Relaxed structures: Ni2TlS2

In Ni2TlS2, every Ni atom was replaced by Co or Cu. Each began in the structure of Ni2TlS2, and the atoms and the lattice relaxed within its symmetry.

Ni2TlS2 (I4/mmm), relaxed in PBE (VASP):
{"group": "I4/mmm", "cell": {"a": 3.807, "c": 12.91}, "sites": [["Ni", "4d", 0, 0.5, 0.25], ["S", "4e", 0, 0, 0.3427], ["Tl", "2a", 0, 0, 0]]}

Co2TlS2 (I4/mmm), spin-polarized, relaxed in PBE (VASP):
{"group": "I4/mmm", "cell": {"a": 3.729, "c": 13.09}, "sites": [["Co", "4d", 0, 0.5, 0.25], ["S", "4e", 0, 0, 0.3404], ["Tl", "2a", 0, 0, 0]]}

Cu2TlS2 (I4/mmm), relaxed in PBE (VASP):
{"group": "I4/mmm", "cell": {"a": 3.797, "c": 13.728}, "sites": [["Cu", "4d", 0, 0.5, 0.25], ["S", "4e", 0, 0, 0.3515], ["Tl", "2a", 0, 0, 0]]}
